CaPbN2 (I-42d)

CaPbN2 was modelled from CaSnN2 (I-42d) by replacing Sn by Pb.

We optimised the atoms and lattice with plane-wave r2SCAN in our DFT code, keeping the symmetry. We then ran the hybrid HSE06 (VASP) and mTASK (VASP) on the result. For comparison we relaxed it with PBEsol (our DFT code).

Computing times, on virtual CPUs of a shared AMD EPYC server
Method | k-points | One run
r2SCAN (our DFT code) | 6×6×6 | 53 s on 1 CPU
PBEsol (our DFT code) | 6×6×6 | 22 s on 1 CPU
SCAN (GPAW) | 6×6×6 | not given
mTASK (VASP) | 6×6×6 | not given
DD-RSH-CAM (our DFT code) | 4×4×4 | 92 s on 1 CPU
HSE06 (VASP) | 4×4×4 | not given
One run is the wall time to compute the 8-atom cell from scratch, at fixed geometry with those k-points, plus any analysis of its bands, orbitals and charges, which differs between methods. One run of DD-RSH-CAM (our DFT code) leaves out the run for its permittivity.

Spin-orbit coupling is left out of the properties listed below, though the crystal holds Pb. mTASK is a more strongly nonlocal form of the meta-GGA TASK, made for the gaps of low-dimensional materials.

Band gap (eV): r2SCAN gives 0.78, HSE06 gives 1.35, PBEsol gives 0.51, mTASK gives 1.52
Formation energy (eV/atom): r2SCAN gives −0.091, PBEsol gives −0.040
Volume per atom (Å³): r2SCAN gives 17.35, PBEsol gives 17.07
Harmonic-mean electron mass (m_e): r2SCAN gives 0.263, PBEsol gives 0.214, mTASK gives 0.449
Harmonic-mean hole mass (m_e): r2SCAN gives 1.15, PBEsol gives 1.06, mTASK gives 1.57
Highest TO phonon at Γ (cm⁻¹): r2SCAN gives 547, PBEsol gives 537

In r2SCAN the gap is nearly direct; the valence edge is mainly N p. The machine-learned potential SevenNet-0 has no result, as it relaxes the parent to another structure.

At 0 K, r2SCAN finds no imaginary vibration at the zone centre, though PBEsol finds it unstable against strain.

{"space_group": "I-42d (No. 122)", "abc_angstrom": [5.743, 5.743, 8.415], "angles": [90, 90, 90], "sites": [["N", "8d", 0.25, 0.2224, 0.375], ["Ca", "4a", 0, 0, 0], ["Pb", "4b", 0, 0, 0.5]]}

Ca has 4 N at 2.39 Å; Pb has 4 N at 2.19 Å.